Relaxed structures: WTeO6

In strained WTeO6, one Te atom in 4 was replaced by V, Nb or Ta. All runs used one cell of 32 atoms, in which the atoms and the lattice normal to the strained plane relaxed.

WTeO6 (R-3), under +1% of biaxial strain in the (0001) plane (on the ordered crystal's own axes), relaxed in PBE (VASP):
{"group": "R-3", "cell": {"a": 5.223, "c": 13.187}, "sites": [["O", "18f", 0.0005, 0.59, 0.7495], ["Te", "3b", 0, 0, 0.5], ["W", "3a", 0, 0, 0]]}

V substituting for Te in WTeO6 (R-3), under +1% of biaxial strain in the (0001) plane (on the ordered crystal's own axes), 1 in 4, spin-polarized, relaxed in PBE (VASP):
32
Lattice="0.0014 6.0302 4.4164 -5.2244 3.0163 -4.4197 -5.2216 -3.0163 4.4165" pbc="T T T"
O -6.32 1.103 -1.152
O -3.083 3.036 -1.142
O -6.337 4.876 -1.146
W -5.219 0.121 0.08
W -7.741 4.415 0.083
O -6.799 -0.406 1.041
O -7.418 6.052 1.043
O -1.562 -0.353 1.084
O -9.997 1.493 1.078
O -4.885 1.523 1.113
O -6.683 3.441 1.118
O -1.528 3.359 1.051
O -4.075 4.056 1.124
O -4.183 7.88 1.083
Te -0.019 3.009 2.187
Te -2.639 7.53 2.195
V -4.971 3.202 2.313
O -6.313 -1.868 3.3
O -3.077 -0.033 3.336
O -6.33 1.964 3.282
O -8.968 2.644 3.335
O -3.731 2.575 3.29
O -5.541 4.508 3.286
O -0.493 4.518 3.3
O -8.935 6.363 3.297
O -3.696 6.405 3.332
W -7.72 1.543 4.301
W -0.025 6.02 4.401
O -4.136 1.144 5.521
O -7.418 2.991 5.526
O -4.187 4.884 5.523
Te -2.639 4.512 6.606

Nb substituting for Te in WTeO6 (R-3), under +1% of biaxial strain in the (0001) plane (on the ordered crystal's own axes), 1 in 4, spin-polarized, relaxed in PBE (VASP):
{"group": "R-3", "cell": {"a": 10.446, "c": 13.346}, "sites": [["Nb", "3b", 0, 0, 0.5], ["O", "18f", 0.0019, 0.2961, 0.2475], ["O", "18f", 0.0025, 0.206, 0.748], ["O", "18f", 0.0409, 0.8744, 0.9176], ["O", "18f", 0.0436, 0.1702, 0.4144], ["Te", "9d", 0, 0.5, 0.5], ["W", "3a", 0, 0, 0], ["W", "9e", 0, 0.5, 0]]}

Ta substituting for Te in WTeO6 (R-3), under +1% of biaxial strain in the (0001) plane (on the ordered crystal's own axes), 1 in 4, spin-polarized, relaxed in PBE (VASP):
{"group": "R-3", "cell": {"a": 10.446, "c": 13.354}, "sites": [["O", "18f", 0.0019, 0.296, 0.2475], ["O", "18f", 0.0026, 0.2061, 0.748], ["O", "18f", 0.041, 0.8745, 0.9176], ["O", "18f", 0.0436, 0.1705, 0.4143], ["Ta", "3b", 0, 0, 0.5], ["Te", "9d", 0, 0.5, 0.5], ["W", "3a", 0, 0, 0], ["W", "9e", 0, 0.5, 0]]}
